Computed properties of Au4N3Br2Cl (C2)

This crystal was derived from Au4N3Cl3 (C2; itself made from Au2O3 by substitution) by replacing 66.7% of the Cl by Br in an ordered pattern.

Quantum ESPRESSO relaxed the cell in PBE, with GBRV 1.5 ultrasoft PBE pseudopotentials, cutoffs of 40 Ry for the orbitals and 320 Ry for the density, and Gaussian smearing of 0.1 eV. That geometry also served for SCAN (VASP).

Computing times, on virtual CPUs of a shared server
Method | k-points | One run
PBE (Quantum ESPRESSO) | 7×7×5 | 1.8 min on 8 CPUs
SCAN (VASP) | 7×7×5 | not given
One run is the wall time to compute the 10-atom cell from scratch, at fixed geometry with those k-points, plus any analysis of its bands, orbitals and charges, which differs between methods.

The density of states is a broadened average over interpolated bands, and can be 20% or more from the value at the Fermi level itself. The formation energy's elemental references include the Br2 molecule.

Property | PBE | SCAN
Formation energy (eV/atom) | 0.847 | n/a
Volume per atom (Å³) | 20.80 | n/a
Density of states within 0.4 eV of E_F (states/eV per atom) | 0.38 | 0.32

It has no band gap in PBE, and the states at the Fermi level are mainly N p and Au d. The machine-learned potential MACE-MPA-0 has no result, as it relaxes the crystal to another structure.

In PBE it is unstable against its elements.

The crystal is monoclinic (C2). Its primitive cell in extended XYZ format, in Å:
10
Lattice="5.8069 -2.6535 0.3649 5.8069 2.6535 0.3649 -5.3633 0 6.4124" pbc="T T T"
N 5.807 -0.161 0.365
N 5.944 -1.584 2.791
N 0.306 -1.584 4.352
Cl 3.125 1.736 3.571
Br 2.81 -0.926 1.455
Br 3.44 -0.926 5.687
Au -0.919 -1.453 6.001
Au 7.17 -1.453 1.141
Au 5.022 0.162 3.172
Au 1.228 0.162 3.97